Relaxed structures: CdZnSeTe

One point defect at a time was put into CdZnSeTe: Se vacancy; Cd vacancy; Cd-on-Te antisite. The perfect cell has 36 atoms. Its lattice was held, and the atoms relaxed.

A neutral Se vacancy in CdZnSeTe (P3m1), 36-atom cell, relaxed in PBE (VASP):
{"group": "R3m", "cell": {"a": 13.117, "c": 21.503}, "sites": [["Cd", "9b", 0.0833, 0.1666, 0.7284], ["Cd", "9b", 0.1056, 0.5528, 0.7287], ["Cd", "9b", 0.1073, 0.5536, 0.0583], ["Se", "3a", 0, 0, 0.0998], ["Se", "3a", 0, 0, 0.4303], ["Se", "18c", 0.003, 0.3227, 0.7664], ["Te", "9b", 0.1046, 0.5523, 0.594], ["Te", "9b", 0.1088, 0.2176, 0.5936], ["Te", "9b", 0.1101, 0.5551, 0.9237], ["Zn", "3a", 0, 0, 0.2157], ["Zn", "3a", 0, 0, 0.5454], ["Zn", "3a", 0, 0, 0.9166], ["Zn", "18c", 0.001, 0.3292, 0.5483]]}

A neutral Cd vacancy in CdZnSeTe (P3m1), 36-atom cell, relaxed in PBE (VASP):
{"group": "R3m", "cell": {"a": 13.117, "c": 21.503}, "sites": [["Cd", "3a", 0, 0, 0.1698], ["Cd", "3a", 0, 0, 0.5052], ["Cd", "18c", 0.0091, 0.3379, 0.5063], ["Se", "9b", 0.2067, 0.1033, 0.8777], ["Se", "9b", 0.2218, 0.4436, 0.2128], ["Se", "9b", 0.2219, 0.4438, 0.8792], ["Te", "3a", 0, 0, 0.0367], ["Te", "3a", 0, 0, 0.3709], ["Te", "3a", 0, 0, 0.7138], ["Te", "18c", 0.0001, 0.3323, 0.7045], ["Zn", "9b", 0.2113, 0.1056, 0.6612], ["Zn", "9b", 0.2209, 0.4418, 0.6569], ["Zn", "9b", 0.2218, 0.4436, 0.9944]]}

A neutral Cd-on-Te antisite in CdZnSeTe (P3m1), 36-atom cell, spin-polarized, relaxed in PBE (VASP):
{"group": "R3m", "cell": {"a": 13.117, "c": 21.503}, "sites": [["Cd", "3a", 0, 0, 0.1713], ["Cd", "3a", 0, 0, 0.5032], ["Cd", "3a", 0, 0, 0.7025], ["Cd", "3a", 0, 0, 0.8358], ["Cd", "18c", 0.0005, 0.3315, 0.8377], ["Se", "9b", 0.2218, 0.4436, 0.211], ["Se", "9b", 0.2221, 0.111, 0.8809], ["Se", "9b", 0.2221, 0.1111, 0.2139], ["Te", "3a", 0, 0, 0.0384], ["Te", "3a", 0, 0, 0.3705], ["Te", "18c", 0.0004, 0.3345, 0.3714], ["Zn", "9b", 0.2174, 0.4348, 0.3251], ["Zn", "9b", 0.2215, 0.1108, 0.9959], ["Zn", "9b", 0.2221, 0.4441, 0.996]]}
